RhScAl2S6 (R-3)

This crystal was derived from RhAl3S6 (R-3) by replacing 33.3% of the Al by Sc in an ordered pattern.

The geometry is from r2SCAN (our DFT code, 500 eV cutoff) under symmetry constraints. Values from the hybrid HSE06 (VASP) and PBEsol (our DFT code) follow a separate relaxation.

Computing times, on virtual CPUs of a shared AMD EPYC server
Method | k-points | One run
r2SCAN (our DFT code) | 5×5×5 | 24 s on 1 CPU
PBEsol (our DFT code) | 5×5×5 | 43 s on 1 CPU
r2SCAN+D3(BJ) (our DFT code) | 5×5×5 | 15 s on 1 CPU
DD-PBE0 (VASP) | 3×3×3 | not given
HSE06 (VASP) | 3×3×3 | not given
PBEsol+DMFT (w2dynamics) | 8×8×8 | not given
One run is the wall time to compute the 10-atom cell from scratch, at fixed geometry with those k-points, plus any analysis of its bands, orbitals and charges, which differs between methods. One run of DD-PBE0 (VASP) leaves out the run for its permittivity. Semilocal runs correct the energies, forces and stresses of HSE06 (VASP) for a coarse k-mesh, and a single run's time leaves them out. DMFT's k-points and times are for primitive cells, which can have fewer atoms, and one run covers its bands and all the iterations of its loop.

The formation energy's elemental references include the S8 molecule. The HSE06 k-mesh is coarse, which can put its gap about 0.05 eV off.

data_RhScAl2S6
_symmetry_space_group_name_H-M 'R-3'
_symmetry_Int_Tables_number 148
_cell_length_a 6.135
_cell_length_b 6.135
_cell_length_c 17.087
_cell_angle_alpha 90
_cell_angle_beta 90
_cell_angle_gamma 120
loop_
_atom_site_label
_atom_site_fract_x
_atom_site_fract_y
_atom_site_fract_z
Sc1 0 0 0
Al1 0 0 0.3182
S1 0.0287 0.3602 0.2536
Rh1 0 0 0.5

Band gap (eV): r2SCAN gives 1.30, HSE06 gives 2.15, PBEsol gives 1.04
Formation energy (eV/atom): r2SCAN gives −1.245, HSE06 gives −1.209, PBEsol gives −1.110
Volume per atom (Å³): r2SCAN gives 18.57, HSE06 gives 18.45, PBEsol gives 18.13
Mean static permittivity: r2SCAN gives 17.3, PBEsol gives 19.5
Bulk modulus (GPa): PBEsol gives 81
Harmonic-mean electron mass (m_e): r2SCAN gives 1.005, HSE06 gives 0.795, PBEsol gives 1.122

In r2SCAN the gap is indirect; the valence edge is mainly S p and Rh d; the conduction edge is mainly Rh d and S p. VdW-DF2 in the program VASP disagrees on the volume per atom, giving 20.05 Å³. Dynamical mean-field theory (PBEsol+DMFT in w2dynamics; U = 4.5 eV and J = 0.67 eV on Rh d; a static U of 3 eV on S p) describes the paramagnet at 600 K. Such results depend on U and J, and a gap is typically 0.6 eV off. The paramagnet is an insulator, whose states are 31% Rh d just below the gap and 37% just above. It has a gap of about 1.4 eV and no large unscreened d moment.

At 0 K, r2SCAN finds no imaginary vibration at the zone centre. Its r2SCAN energy of mixing from RhAl3S6 and RhSc3S6 in the R-3 structure is +25 meV/atom.